Relaxed structures: ScIn2Ga2N5

In ScIn2Ga2N5, every Sc atom was replaced by Al, Y or Lu. Each began in the structure of ScIn2Ga2N5, and the atoms and the lattice relaxed within its symmetry.

ScIn2Ga2N5 (Immm), unstable to distortion according to a learned potential, relaxed in PBEsol (VASP):
{"group": "Immm", "cell": {"a": 3.135, "b": 4.528, "c": 15.627}, "sites": [["Ga", "4i", 0, 0, 0.2016], ["In", "4i", 0, 0, 0.3958], ["N", "2d", 0, 0.5, 0], ["N", "4j", 0, 0.5, 0.2097], ["N", "4j", 0, 0.5, 0.3962], ["Sc", "2a", 0, 0, 0]]}

AlIn2Ga2N5 (Immm), unstable to distortion according to a learned potential, relaxed in PBEsol (VASP):
{"group": "Immm", "cell": {"a": 3.088, "b": 4.416, "c": 15.521}, "sites": [["Al", "2a", 0, 0, 0], ["Ga", "4i", 0, 0, 0.201], ["In", "4i", 0, 0, 0.3977], ["N", "2d", 0, 0.5, 0], ["N", "4j", 0, 0.5, 0.2111], ["N", "4j", 0, 0.5, 0.4054]]}

YIn2Ga2N5 (Immm), unstable to distortion according to a learned potential, relaxed in r2SCAN (VASP):
{"group": "Immm", "cell": {"a": 3.177, "b": 4.671, "c": 15.915}, "sites": [["Ga", "4i", 0, 0, 0.2032], ["In", "4i", 0, 0, 0.3931], ["N", "2d", 0, 0.5, 0], ["N", "4j", 0, 0.5, 0.2086], ["N", "4j", 0, 0.5, 0.3884], ["Y", "2a", 0, 0, 0]]}

YIn2Ga2N5 (Immm), unstable to distortion according to a learned potential, relaxed in PBEsol (VASP):
{"group": "Immm", "cell": {"a": 3.172, "b": 4.655, "c": 15.846}, "sites": [["Ga", "4i", 0, 0, 0.2028], ["In", "4i", 0, 0, 0.3935], ["N", "2d", 0, 0.5, 0], ["N", "4j", 0, 0.5, 0.2086], ["N", "4j", 0, 0.5, 0.3889], ["Y", "2a", 0, 0, 0]]}

LuIn2Ga2N5 (Immm), unstable to distortion according to a learned potential, relaxed in PBEsol (VASP):
{"group": "Immm", "cell": {"a": 3.161, "b": 4.612, "c": 15.774}, "sites": [["Ga", "4i", 0, 0, 0.2025], ["In", "4i", 0, 0, 0.3942], ["Lu", "2a", 0, 0, 0], ["N", "2d", 0, 0.5, 0], ["N", "4j", 0, 0.5, 0.2091], ["N", "4j", 0, 0.5, 0.3914]]}

YIn2Ga2N5 (Immm), held on the lattice of ScIn2Ga2N5, relaxed in r2SCAN (VASP):
{"group": "Immm", "cell": {"a": 3.142, "b": 4.54, "c": 15.687}, "sites": [["Ga", "4i", 0, 0, 0.2034], ["In", "4i", 0, 0, 0.3933], ["N", "2d", 0, 0.5, 0], ["N", "4j", 0, 0.5, 0.2086], ["N", "4j", 0, 0.5, 0.3883], ["Y", "2a", 0, 0, 0]]}

YIn2Ga2N5 (Immm), held on the lattice of ScIn2Ga2N5, relaxed in PBEsol (VASP):
{"group": "Immm", "cell": {"a": 3.135, "b": 4.528, "c": 15.627}, "sites": [["Ga", "4i", 0, 0, 0.203], ["In", "4i", 0, 0, 0.3936], ["N", "2d", 0, 0.5, 0], ["N", "4j", 0, 0.5, 0.2086], ["N", "4j", 0, 0.5, 0.3887], ["Y", "2a", 0, 0, 0]]}
